K2BiSbS4 (C2/m)

K2BiSbS4 was derived from Tl2BiSbS4 (C2/m; itself made from TlBiSe2 by substitution) by replacing Tl by K.

Method
VASP relaxed the cell in PBEsol, with PBE PAW potentials (S, K_sv, Sb, Bi_d), a 450 eV cutoff, Gaussian smearing of 0.02 eV. That geometry also served for the hybrid PBE0 (PySCF). A copy was also relaxed with the machine-learned potential PET-OMat-S.

Computing times, on virtual CPUs of a shared server
Method | k-points | One run
PBEsol (VASP) | 7×7×4 | not given
MS2 (GPAW) | 7×7×4 | 11 min on 8 CPUs
PBE0 (PySCF) | 4×4×2 | not given
PET-OMat-S | n/a | under 1 s on 1 CPU
One run is the wall time to compute the 8-atom cell from scratch, at fixed geometry with those k-points, plus any analysis of its bands, orbitals and charges, which differs between methods.

A machine-learned potential finds that this structure, once disturbed, distorts and gains at least 5 meV per atom. Spin-orbit coupling is left out of the properties listed below, though the crystal holds Bi. The formation energy's elemental references include the S8 molecule.

Structure
The crystal is monoclinic (C2/m). Its primitive cell in fractional coordinates:
a, b, c = 7.699, 7.699, 7.007 Å; α, β, γ = 98.71°, 98.71°, 30.47°
S 0.1043 0.1043 0.3742
S 0.3938 0.3938 0.1375
S 0.6062 0.6062 0.8625
S 0.8957 0.8957 0.6258
Sb 0.5 0.5 0.5
K 0.7485 0.7485 0.2504
K 0.2515 0.2515 0.7496
Bi 0 0 0

Stability
At 0 K, PBEsol finds no imaginary vibration at the zone centre, though PET-OMat-S finds it unstable, with imaginary vibration at the zone centre (down to 48i cm⁻¹).

Properties
Band gap (eV): PBEsol gives 0.96, PBE0 gives 2.36
Formation energy (eV/atom): PBEsol gives −0.774, PET-OMat-S gives −0.744
Volume per atom (Å³): PBEsol gives 26.00, PET-OMat-S gives 27.21
Bulk modulus (GPa): PET-OMat-S gives 39
Harmonic-mean electron mass (m_e): PBEsol gives 0.236
Highest TO phonon at Γ (cm⁻¹): PBEsol gives 253, PET-OMat-S gives 246

In PBEsol the gap is indirect; the valence edge is mainly S p; the conduction edge is mainly Bi p, Sb p and S s.